Relaxed structures: Co2Ni2Ge3Si5

The amount of Fe in Co2Ni2Ge3Si5 was varied, by putting it in place of one Co atom (next to 4 Ge and 4 Si) in cells of 36 and 24 atoms. In each cell the atoms and the lattice relaxed.

Co2Ni2Ge3Si5 (Cm), relaxed in PBEsol:
{"group": "Cm", "cell": {"a": 12.803, "b": 3.842, "c": 6.666, "beta": 99.98}, "sites": [["Co", "2a", 0.4972, 0, 0.4945], ["Co", "2a", 0.4996, 0.5, 0.0048], ["Ge", "2a", 0.0613, 0, 0.6842], ["Ge", "2a", 0.0625, 0.5, 0.1901], ["Ge", "2a", 0.4368, 0, 0.8124], ["Ni", "2a", 0.2494, 0, 0.7492], ["Ni", "2a", 0.2526, 0.5, 0.2516], ["Si", "2a", 0.1874, 0.5, 0.5618], ["Si", "2a", 0.1874, 0, 0.0627], ["Si", "2a", 0.3138, 0.5, 0.9414], ["Si", "2a", 0.3147, 0, 0.435], ["Si", "2a", 0.4372, 0.5, 0.3121]]}

Co2Ni2Ge3Si5 (Cm), relaxed in HSE06:
{"group": "Cm", "cell": {"a": 12.782, "b": 3.822, "c": 6.643, "beta": 99.88}, "sites": [["Co", "2a", 0.4972, 0, 0.4947], ["Co", "2a", 0.4995, 0.5, 0.0045], ["Ge", "2a", 0.0616, 0, 0.6843], ["Ge", "2a", 0.0627, 0.5, 0.1902], ["Ge", "2a", 0.4366, 0, 0.8122], ["Ni", "2a", 0.2494, 0, 0.7493], ["Ni", "2a", 0.2526, 0.5, 0.2516], ["Si", "2a", 0.1867, 0.5, 0.5614], ["Si", "2a", 0.187, 0, 0.0627], ["Si", "2a", 0.3143, 0.5, 0.9418], ["Si", "2a", 0.3152, 0, 0.4351], ["Si", "2a", 0.4372, 0.5, 0.3122]]}

Co2Ni2Ge3Si5 (Cm), relaxed in HSE12:
{"group": "Cm", "cell": {"a": 12.758, "b": 3.806, "c": 6.613, "beta": 99.89}, "sites": [["Co", "2a", 0.4973, 0, 0.4949], ["Co", "2a", 0.4995, 0.5, 0.0043], ["Ge", "2a", 0.0619, 0, 0.6846], ["Ge", "2a", 0.063, 0.5, 0.1903], ["Ge", "2a", 0.4362, 0, 0.8119], ["Ni", "2a", 0.2495, 0, 0.7493], ["Ni", "2a", 0.2525, 0.5, 0.2515], ["Si", "2a", 0.1864, 0.5, 0.5613], ["Si", "2a", 0.1867, 0, 0.0626], ["Si", "2a", 0.3146, 0.5, 0.9418], ["Si", "2a", 0.3155, 0, 0.4353], ["Si", "2a", 0.437, 0.5, 0.3121]]}

Fe substituting for Co (next to 4 Ge and 4 Si) in Co2Ni2Ge3Si5 (Cm), 16.7% Fe, relaxed in r2SCAN:
36
Lattice="-1.1607 -3.845 6.5617 6.4094 5.7729 0.0061 -6.4045 5.7675 -0.0022" pbc="T T T"
Co 0 0.003 0.04
Co -0.023 3.845 0.021
Co -0.008 7.693 0.033
Si 2.32 3.853 0.417
Si -4.068 5.768 0.415
Si 2.329 7.69 0.412
Ge 0.581 9.61 1.25
Ge 0.576 1.933 1.251
Ge 0.583 5.765 1.255
Ni -3.469 3.839 1.647
Ni 2.957 5.771 1.648
Ni -3.469 7.701 1.647
Si -1.166 0.001 2.045
Si -1.171 3.857 2.055
Si -1.168 7.686 2.058
Si -2.881 1.922 2.852
Si 3.529 3.85 2.857
Si -2.868 5.771 2.852
Co -0.61 1.915 3.246
Co 5.8 3.859 3.25
Fe -0.6 5.771 3.257
Si 1.752 1.924 3.689
Si -4.652 3.848 3.686
Si 1.751 5.771 3.692
Ge -0.007 0 4.491
Ge 0.003 3.846 4.487
Ge 0.005 7.694 4.49
Ni 2.317 0.004 4.926
Ni -4.07 1.932 4.919
Ni 2.339 3.84 4.924
Ge -1.75 -1.93 5.328
Ge -1.75 1.932 5.333
Ge -1.753 5.776 5.329
Si -3.488 0.001 6.174
Si 2.941 1.922 6.181
Si -3.472 3.853 6.183

Fe substituting for Co (next to 4 Ge and 4 Si) in Co2Ni2Ge3Si5 (Cm), 16.7% Fe, relaxed in PBEsol:
36
Lattice="-1.1631 -3.844 6.5633 6.4079 5.7689 0.0021 -6.4026 5.7631 -0.0012" pbc="T T T"
Co -0.001 0.003 0.04
Co -0.021 3.842 0.021
Co -0.008 7.688 0.032
Si 2.318 3.85 0.412
Si -4.07 5.763 0.413
Si 2.326 7.684 0.408
Ge 0.581 9.604 1.247
Ge 0.575 1.932 1.25
Ge 0.581 5.762 1.253
Ni -3.467 3.836 1.648
Ni 2.956 5.767 1.646
Ni -3.467 7.695 1.646
Si -1.164 0 2.044
Si -1.168 3.853 2.053
Si -1.166 7.679 2.055
Si -2.88 1.921 2.856
Si 3.526 3.847 2.857
Si -2.87 5.766 2.854
Co -0.61 1.914 3.246
Co 5.797 3.854 3.246
Fe -0.602 5.765 3.253
Si 1.75 1.921 3.687
Si -4.653 3.843 3.686
Si 1.748 5.766 3.688
Ge -0.012 -0.001 4.493
Ge -0.002 3.844 4.488
Ge 0 7.687 4.49
Ni 2.315 0.003 4.925
Ni -4.072 1.927 4.92
Ni 2.336 3.837 4.923
Ge -1.749 -1.93 5.329
Ge -1.749 1.928 5.333
Ge -1.751 5.77 5.328
Si -3.486 0 6.177
Si 2.939 1.92 6.18
Si -3.472 3.848 6.184

Fe substituting for Co (next to 4 Ge and 4 Si) in Co2Ni2Ge3Si5 (Cm), 16.7% Fe, relaxed in HSE06:
36
Lattice="-1.1539 -3.8353 6.5268 6.3812 5.7561 0.0064 -6.378 5.7525 -0.0043" pbc="T T T"
Co 0.01 0.003 0.04
Co -0.034 3.834 0.016
Co -0.009 7.672 0.031
Si 2.296 3.844 0.416
Si -4.053 5.752 0.413
Si 2.31 7.666 0.409
Ge 0.569 1.932 1.24
Ge 0.578 5.749 1.242
Ge 0.575 9.583 1.238
Ni -3.457 3.825 1.637
Ni 2.948 5.752 1.636
Ni -3.458 7.683 1.634
Si -1.153 0 2.036
Si -1.162 3.845 2.049
Si -1.159 7.665 2.051
Si -2.866 1.915 2.834
Si 3.52 3.837 2.841
Si -2.851 5.755 2.834
Co -0.61 1.907 3.229
Co 5.777 3.849 3.233
Fe -0.595 5.755 3.241
Si 1.736 1.918 3.67
Si -4.639 3.839 3.666
Si 1.737 5.755 3.672
Ge -0.011 0.001 4.466
Ge 0.001 3.834 4.461
Ge 0.004 7.675 4.462
Ni 2.304 0.004 4.903
Ni -4.048 1.931 4.893
Ni 2.333 3.825 4.9
Ge -1.737 -1.93 5.302
Ge -1.738 1.927 5.306
Ge -1.743 5.759 5.303
Si -3.472 0.001 6.137
Si 2.942 1.913 6.146
Si -3.449 3.844 6.149

Fe substituting for Co (next to 4 Ge and 4 Si) in Co2Ni2Ge3Si5 (Cm), 16.7% Fe, relaxed in HSE12:
36
Lattice="-1.1476 -3.8236 6.5001 6.3767 5.7335 0.0089 -6.3755 5.7322 -0.0116" pbc="T T T"
Co 0.012 0.002 0.039
Co -0.035 3.819 0.013
Co -0.01 7.644 0.026
Si 2.288 3.828 0.414
Si -4.055 5.731 0.406
Si 2.303 7.635 0.406
Ge 0.575 1.925 1.234
Ge 0.585 5.728 1.234
Ge 0.579 9.548 1.229
Ni 2.917 1.923 1.633
Ni -3.457 3.811 1.625
Ni 2.947 5.729 1.629
Si -1.156 -0.002 2.026
Si -1.166 3.828 2.037
Si -1.164 7.636 2.037
Si -2.858 1.909 2.819
Si 3.525 3.822 2.83
Si -2.846 5.733 2.818
Co -0.608 1.899 3.215
Co 5.777 3.833 3.224
Fe -0.595 5.732 3.224
Si -4.639 3.823 3.646
Si 1.731 1.909 3.655
Si 1.732 5.73 3.656
Ge -0.002 0 4.448
Ge 0.01 3.818 4.442
Ge 0.012 7.645 4.441
Ni 2.305 0.003 4.885
Ni -4.042 1.922 4.869
Ni 2.336 3.807 4.88
Ge -1.736 -1.925 5.279
Ge -1.737 1.916 5.281
Ge -1.746 5.735 5.278
Si -3.461 0 6.109
Si 2.951 1.904 6.122
Si -3.438 3.829 6.119

Fe substituting for Co (next to 4 Ge and 4 Si) in Co2Ni2Ge3Si5 (Cm), 25% Fe, relaxed in r2SCAN:
24
Lattice="-6.419 1.9227 -0.0071 -0.0023 7.6832 -0.0001 1.157 3.8413 -6.5569" pbc="T T T"
Co 1.143 3.842 -6.528
Co 1.145 7.683 -6.527
Si -2.939 9.602 -6.152
Si -2.932 5.765 -6.148
Ge -4.676 7.685 -5.31
Ge -4.686 11.527 -5.318
Ni -2.32 3.837 -4.916
Ni -2.31 7.689 -4.921
Si -0.022 3.851 -4.507
Si -0.018 7.673 -4.507
Si -1.719 5.766 -3.709
Si -1.725 9.603 -3.711
Fe 0.554 5.762 -3.306
Co 0.545 9.603 -3.316
Si -3.509 3.844 -2.878
Si -3.509 7.681 -2.879
Ge -5.258 5.765 -2.079
Ge -5.255 9.605 -2.077
Ni -2.918 1.928 -1.643
Ni -2.929 5.757 -1.639
Ge -0.594 1.921 -1.233
Ge -0.603 5.762 -1.237
Si -2.314 3.845 -0.383
Si -2.325 7.682 -0.388

Fe substituting for Co (next to 4 Ge and 4 Si) in Co2Ni2Ge3Si5 (Cm), 25% Fe, relaxed in PBEsol:
24
Lattice="-6.4138 1.923 -0.005 -0.0021 7.6851 0 1.1583 3.8422 -6.5602" pbc="T T T"
Co 1.145 3.843 -6.53
Co 1.147 7.684 -6.529
Si -2.927 5.766 -6.15
Si -2.933 9.605 -6.154
Ge -4.674 7.687 -5.312
Ge -4.682 11.53 -5.319
Ni -2.314 3.838 -4.917
Ni -2.306 7.69 -4.921
Si -0.015 3.851 -4.509
Si -0.011 7.675 -4.51
Si -1.72 5.767 -3.709
Si -1.725 9.605 -3.71
Fe 0.554 5.764 -3.309
Co 0.545 9.606 -3.318
Si -3.504 3.846 -2.878
Si -3.504 7.684 -2.879
Ge -5.258 5.767 -2.078
Ge -5.256 9.607 -2.076
Ni -2.917 1.928 -1.643
Ni -2.926 5.759 -1.64
Ge -0.59 1.921 -1.232
Ge -0.597 5.763 -1.237
Si -2.313 3.846 -0.384
Si -2.323 7.684 -0.388

Fe substituting for Co (next to 4 Ge and 4 Si) in Co2Ni2Ge3Si5 (Cm), 25% Fe, relaxed in HSE06:
24
Lattice="-6.3979 1.9043 -0.0157 0.0087 7.6464 0.0022 1.1498 3.8226 -6.5254" pbc="T T T"
Co 1.136 3.823 -6.497
Co 1.143 7.646 -6.496
Si -2.933 5.734 -6.124
Si -2.938 9.549 -6.128
Ge -4.657 7.637 -5.295
Ge -4.664 11.46 -5.301
Ni -2.319 3.813 -4.899
Ni -2.299 7.65 -4.902
Si -0.021 3.834 -4.483
Si -0.011 7.637 -4.482
Si -1.704 5.735 -3.692
Si -1.703 9.553 -3.694
Fe 0.554 5.734 -3.289
Co 0.553 9.557 -3.297
Si -3.509 3.821 -2.87
Si -3.505 7.639 -2.872
Ge -5.237 5.726 -2.076
Ge -5.227 9.548 -2.073
Ni -2.905 1.915 -1.636
Ni -2.916 5.723 -1.632
Ge -0.589 1.913 -1.226
Ge -0.596 5.737 -1.229
Si -2.291 3.825 -0.382
Si -2.298 7.639 -0.386

Fe substituting for Co (next to 4 Ge and 4 Si) in Co2Ni2Ge3Si5 (Cm), 25% Fe, relaxed in HSE12:
24
Lattice="-6.3847 1.8966 -0.0182 0.0095 7.618 0.0002 1.1457 3.8103 -6.505" pbc="T T T"
Co 1.133 3.81 -6.478
Co 1.139 7.619 -6.478
Si -2.931 5.714 -6.108
Si -2.936 9.514 -6.114
Ge -4.646 7.61 -5.282
Ge -4.654 11.418 -5.289
Ni -2.318 3.8 -4.886
Ni -2.296 7.623 -4.89
Si -0.024 3.82 -4.47
Si -0.014 7.61 -4.47
Si -1.698 5.715 -3.682
Si -1.697 9.519 -3.685
Fe 0.553 5.714 -3.279
Co 0.553 9.522 -3.287
Si -3.506 3.806 -2.863
Si -3.502 7.61 -2.867
Ge -5.223 5.705 -2.071
Ge -5.213 9.513 -2.069
Ni -2.897 1.908 -1.632
Ni -2.91 5.702 -1.629
Ge -0.589 1.906 -1.223
Ge -0.598 5.715 -1.227
Si -2.283 3.812 -0.381
Si -2.29 7.61 -0.386
